Crystal record: MgAl2Se4 (Cccm)

This crystal was modelled from CaAl2Se4 (Cccm) by replacing Ca by Mg.

Method
HSE06: hybrid DFT (our DFT code), gave the structure
r2SCAN: meta-GGA DFT (our DFT code), relaxed for itself
MACE-MPA-0: machine-learned potential, relaxed for itself

Computing times, on virtual CPUs of a shared AMD EPYC server
Method | k-points | One run
HSE06 (our DFT code) | 4×4×2 | 73 s on 2 CPUs
r2SCAN (our DFT code) | 7×7×3 | 1.9 min on 1 CPU
TPSS (VASP) | 7×7×3 | not given
TASK (VASP) | 7×7×3 | not given
SOGGA11-X (VASP) | 4×4×2 | not given
MACE-MPA-0 | n/a | under 1 s on 1 CPU
One run is the wall time to compute the 14-atom cell from scratch, at fixed geometry with those k-points, plus any analysis of its bands, orbitals and charges, which differs between methods. Semilocal runs correct the energies, forces and stresses of HSE06 (our DFT code) for a coarse k-mesh, and a single run's time leaves them out.

A machine-learned potential finds that this structure, once disturbed, distorts and gains at least 118 meV per atom.

Structure
The crystal is orthorhombic (Cccm). Its primitive cell in fractional coordinates:
a, b, c = 6.046, 6.046, 10.159 Å; α, β, γ = 90°, 90°, 117.94°
Al 0.7365 0.2657 0
Al 0.2635 0.7343 0
Al 0.2657 0.7365 0.5
Al 0.7343 0.2635 0.5
Mg 0 0 0.25
Mg 0 0 0.75
Se 0 0.5 0.1785
Se 0 0.5 0.8215
Se 0.5 0 0.3215
Se 0.5 0 0.6785
Se 0.3001 0.151 0
Se 0.6999 0.849 0
Se 0.151 0.3001 0.5
Se 0.849 0.6999 0.5

Stability
At 0 K, HSE06 finds it unstable, with imaginary vibration at the zone centre (down to 96i cm⁻¹).

Properties
Property | Method and value
Band gap (eV) | HSE06 gives 2.21, r2SCAN gives 2.01
Formation energy (eV/atom) | HSE06 gives −0.995, r2SCAN gives −1.012, MACE-MPA-0 gives −0.859
Volume per atom (Å³) | HSE06 gives 23.44, r2SCAN gives 23.69, MACE-MPA-0 gives 24.27
Harmonic-mean electron mass (m_e) | r2SCAN gives 0.210

In HSE06 the gap is indirect. SOGGA11-X typically makes a semiconductor's gap 1.6 eV too wide. The hybrid SOGGA11-X in the program VASP disagrees on the band gap, giving 3.84 eV. TASK in the program VASP disagrees on the harmonic-mean electron mass, giving 0.447 m_e.